Tetragonal La4Sc from first principles

The starting structure is a calculated one from the Alexandria database (agm003298518).

Structure relaxed by r2SCAN in our DFT code. Also run on that structure: the hybrid HSE06 (our DFT code). Relaxed separately: PBEsol (our DFT code) and the machine-learned potential PET-OMat-S.

Computing times, on virtual CPUs of a shared AMD EPYC server
Method | k-points | One run
r2SCAN (our DFT code) | 11×11×11 | 89 s on 1 CPU
r2SCAN (VASP) | 11×11×11 | not given
PBEsol (our DFT code) | 11×11×11 | 69 s on 1 CPU
r2SCAN+SOC (our DFT code) | 11×11×11 | 2.9 min on 2 CPUs
rMS-RPBEl (VASP) | 11×11×11 | not given
HSE06 (our DFT code) | 10×10×10 | 38 s on 16 CPUs
PET-OMat-S | n/a | under 1 s on 1 CPU
One run is the wall time to compute the 5-atom cell from scratch, at fixed geometry with those k-points, plus any analysis of its bands, orbitals and charges, which differs between methods.

HSE06 tends to make a metal's bands too wide and its moments too large, so a GGA is often nearer to measurement. The density of states is a broadened average over interpolated bands, and can be 20% or more from the value at the Fermi level itself.

Formation energy (eV/atom): r2SCAN gives 0.033, PBEsol gives 0.028, PET-OMat-S gives 0.038
Volume per atom (Å³): r2SCAN gives 34.40, PBEsol gives 31.68, PET-OMat-S gives 34.36
Bulk modulus (GPa): PBEsol gives 30, PET-OMat-S gives 25
Density of states at E_F (states/eV per atom): r2SCAN gives 1.41, HSE06 gives 1.06, PBEsol gives 1.54
Shear modulus (GPa): PBEsol gives 21, PET-OMat-S gives 15
Debye temperature from elasticity (K): PBEsol gives 191, PET-OMat-S gives 163
Highest phonon at Γ (cm⁻¹): PBEsol gives 140, PET-OMat-S gives 137

It has no band gap in r2SCAN. It has none in HSE06 either.

At 0 K, PBEsol finds no imaginary vibration at the zone centre. In r2SCAN it is unstable against its elements.

The crystal is tetragonal (I4/mmm). Its primitive cell in POSCAR format:
La4Sc
1.0
0 -3.72 0
-3.72 0 0
1.86 -1.86 -12.4284
Sc La
1 4
Direct
0 0 0
0.1944 0.8056 0.6112
0.8056 0.1944 0.3888
0.4088 0.5912 0.1824
0.5912 0.4088 0.8176